Crystal record: Al8P5BiAs2 (Pm)

Al8P5BiAs2 was modelled from Al8P5Sb3 (Amm2; itself made from AlP by substitution) by replacing Sb by As, then rearranging the P and As atoms into a pattern of space group Pm, then replacing 33.3% of the As by Bi in an ordered pattern.

Method
HSE06: hybrid DFT (our DFT code), gave the structure
G0W0@r2SCAN: many-body GW (VASP), at the HSE06 geometry

Computing times, on virtual CPUs of a shared AMD EPYC server
Method | k-points | One run
HSE06 (our DFT code) | 6×3×3 | 2.4 min on 2 CPUs
HSE06 (VASP) | 4×2×2 | not given
r2SCAN (our DFT code) | 6×3×3 | 80 s on 1 CPU
SCAN (GPAW) | 6×3×3 | not given
HLE17 (VASP) | 6×3×3 | not given
LC-ωPBE (our DFT code) | 3×2×2 | 2.7 min on 1 CPU
G0W0@r2SCAN (VASP) | 4×2×2 | not given
One run is the wall time to compute the 16-atom cell from scratch, at fixed geometry with those k-points, plus any analysis of its bands, orbitals and charges, which differs between methods. Semilocal runs correct the energies, forces and stresses of HSE06 (VASP) for a coarse k-mesh, and a single run's time leaves them out.

The G0W0@r2SCAN gap is rough, as its basis and k-mesh aren't fully converged. Spin-orbit coupling is left out of the properties listed below, though the crystal holds Bi. The formation energy's elemental references include orthorhombic P.

Structure
Monoclinic, Pm (No. 6), with a = 7.973 Å, b = 3.980 Å, c = 11.911 Å, β = 109.5°
Al 1a (0.006, 0, 0.0231), 1b (0.877, 1/2, 0.2590), 1a (0.751, 0, 0.5063), 1b (0.660, 1/2, 0.7692), 1a (0.506, 0, 0.9993), 1b (0.380, 1/2, 0.2548), 1a (0.242, 0, 0.4810), 1b (0.105, 1/2, 0.7617)
P 1b (0.069, 1/2, 0.1424), 1a (0.930, 0, 0.3776), 1b (0.810, 1/2, 0.6278), 1a (0.446, 0, 0.3736), 1a (0.708, 0, 0.8888)
Bi 1b (0.319, 1/2, 0.6335)
As 1b (0.566, 1/2, 0.1261), 1a (0.182, 0, 0.8889)

Stability
At 0 K, PBEsol in our DFT code finds no imaginary vibration at the zone centre. Its HSE06 energy of mixing from Al8P5As3 and Al8P5Bi3 in the Pm structure is +10 meV/atom.

Properties
Property | HSE06 | G0W0@r2SCAN
Band gap (eV) | 0.74 | 0.90
Formation energy (eV/atom) | −0.576 | n/a
Volume per atom (Å³) | 22.26 | n/a

In HSE06 the gap is indirect. LC-ωPBE typically makes a semiconductor's gap 4.5 eV too wide. The hybrid LC-ωPBE in our DFT code disagrees on the band gap, giving 4.90 eV. PBEsol in our DFT code disagrees on the band gap, giving 0.08 eV.